Sr8V4O17 (Imm2)

The starting structure is that of Ba8Bi4O17 (Cm), with Bi replaced by V, and Ba replaced by Sr.

Method
VASP relaxed the atoms and the lattice in PBE+U, with PBE PAW potentials (O, V_pv, Sr_sv), a 520 eV cutoff, Gaussian smearing of 0.05 eV, U = 3.25 eV on V d and 3×3×4 k-points along the computed cell's own vectors. r2SCAN was run once at that geometry, with no U, from the same starting spins. The spins are collinear and spin–orbit coupling is left out, so no moment has an orbital part. An atom's moment is the part within a sphere round it, so the atoms' moments needn't add up to the cell's. In a test, such moments on V to Ni lay typically 0.2 to 0.4 μB from measured ordered moments.

Computing times, on virtual CPUs of a shared server
Method | k-points | Work | Runs | Total CPU time
PBE+U (VASP) | 3×3×4 | 1 cell of 29 atoms, relaxed | 5 | 4.3 h
r2SCAN (VASP) | 3×3×4 | 1 cell of 29 atoms, fixed geometry | 1 | 3.1 h
A total includes any relaxation, mostly from another method's geometry, and further runs for band edges, spin states, other properties or references, whose cells and meshes can differ.

The atoms moved far, or the cell changed much in shape, as it relaxed. So its bonds may not be those of the starting structure. The PBE+U formation energy is against the pure elements, each relaxed by the same method but with no U on V. It includes the fitted corrections of Wang et al. (2021) that the Materials Project uses: −0.687 eV for each O and −1.700 eV for each V. In a test on known compounds, such values lay typically 0.05 eV per atom from measured enthalpies, and over 0.18 in one case of ten. It doesn't show whether the crystal is stable against other compounds.

Structure
The crystal is orthorhombic (Imm2). Its 29-atom cell in JSON:
{"lattice_angstrom": [[10.3881, -3.9745, 0.3389], [10.3881, 3.9745, 0.3389], [-1.8029, 0.0, 5.5195]], "species": ["O", "O", "O", "O", "O", "O", "O", "O", "O", "O", "O", "O", "O", "O", "O", "O", "O", "V", "V", "V", "V", "Sr", "Sr", "Sr", "Sr", "Sr", "Sr", "Sr", "Sr"], "fractional": [[0.4941, 0.8676, 0.696], [0.7655, 0.7655, 0.1321], [0.5582, 0.5582, 0.6018], [0.6349, 0.6349, 0.2689], [0.8416, 0.8416, 0.6722], [0.9176, 0.9176, 0.2841], [0.189, 0.8155, 0.0174], [0.8676, 0.4941, 0.696], [0.0825, 0.6006, 0.3649], [0.1249, 0.1249, 0.1685], [0.4151, 0.4151, 0.6558], [0.267, 0.267, 0.019], [0.268, 0.268, 0.5087], [0.0482, 0.0482, 0.6822], [0.4161, 0.4161, 0.168], [0.6006, 0.0825, 0.3649], [0.8155, 0.189, 0.0174], [0.8416, 0.8416, 0.3651], [0.6408, 0.6408, 0.5757], [0.3416, 0.3416, 0.3436], [0.0423, 0.0423, 0.9772], [0.4553, 0.9733, 0.1968], [0.2278, 0.7098, 0.4514], [0.9733, 0.4553, 0.1968], [0.127, 0.5561, 0.8336], [0.513, 0.513, 0.9949], [0.1701, 0.1701, 0.652], [0.7098, 0.2278, 0.4514], [0.5561, 0.127, 0.8336]]}

Spin moments in μB, in the same order of atoms:
PBE+U: 0.00 0.00 0.00 0.00 0.00 0.00 0.00 0.00 0.00 0.00 −0.02 −0.01 −0.02 0.00 −0.01 0.00 0.00 0.06 0.00 1.81 0.00 0.00 0.00 0.00 0.00 0.00 0.00 0.00 0.00
r2SCAN: 0.00 0.01 0.00 0.00 0.01 0.01 0.00 0.00 −0.01 0.00 −0.02 −0.01 −0.02 0.00 −0.01 −0.01 0.00 0.16 0.01 1.66 0.01 0.00 0.00 0.00 0.00 0.00 0.00 0.00 0.00

Results
Property | Method and value
Net spin moment of the 29-atom cell | PBE+U gives 2.00 μB, r2SCAN gives 2.01 μB
Formation energy | PBE+U gives −2.976 eV/atom
Volume | PBE+U gives 15.88 Å³ per atom

In PBE+U the state given has parallel spins, and a gap at the computed k-points. Its spins started with sizes of 3 μB on V. The crystal was relaxed from a start with parallel spins. No other order was tried, so the true one is left open. The relaxation kept the symmetry of the atoms and their starting spins. Any distortions of under 0.02 Å were then averaged out. The crystal started in the space group Cm and ended in Imm2.